Crystal record: RbLaHfZrO6 (Amm2)

This crystal was modelled from KLaZr2O6 (Cm; itself made from BaTiO3 by substitution) by replacing K by Rb, then making a 2 + 2 superlattice of Zr and Hf (100) planes (on the ordered crystal's own axes).

Method
We optimised the atoms and lattice with plane-wave PBE in VASP, keeping the symmetry. We then ran the hybrid HSE06@PBE (GPAW) on the result. For comparison we relaxed it with the machine-learned potential SevenNet-0.

Computing times, on virtual CPUs of a shared server
Method | k-points | One run
PBE (VASP) | 5×5×1 | not given
HSE06@PBE (GPAW) | 3×3×1 | 3.5 min on 6 CPUs
SevenNet-0 | n/a | under 1 s on 1 CPU
One run is the wall time to compute the 20-atom cell from scratch, at fixed geometry with those k-points, plus any analysis of its bands, orbitals and charges, which differs between methods.

A machine-learned potential finds that this structure, once disturbed, distorts and gains at least 6 meV per atom. The HSE06@PBE k-mesh misses a band edge, which was reached by a step of 0.22 eV along the PBE bands.

Properties
Property | Method and value
Band gap (eV) | PBE gives 3.22, HSE06@PBE gives 5.17
Formation energy (eV/atom) | PBE gives −3.242, SevenNet-0 gives −3.230
Volume per atom (Å³) | PBE gives 14.47, SevenNet-0 gives 14.59
Harmonic-mean electron mass (m_e) | PBE gives 0.764
Harmonic-mean hole mass (m_e) | PBE gives 1.47

In PBE the gap is indirect; the valence edge is mainly O p; the conduction edge is mainly Zr d. mBJ in the program VASP has no result, as it failed a test of convergence.

Stability
At 0 K, SevenNet-0 finds a vibration that is very soft or unstable.

Structure
Orthorhombic, Amm2 (No. 38), with a = 16.702 Å, b = 5.864 Å, c = 5.911 Å
O 8f (0.1088, 0.254, 0.263), 8f (0.3906, 0.256, 0.266), 4c (0.2482, 0, 0.508), 2b (1/2, 0, 0.533), 2a (0, 0, 0.531)
Rb 4c (0.2489, 0, 0.003)
Hf 4c (0.1249, 0, 0.500)
Zr 4c (0.3731, 0, 0.500)
La 2b (1/2, 0, 0.955), 2a (0, 0, 0.960)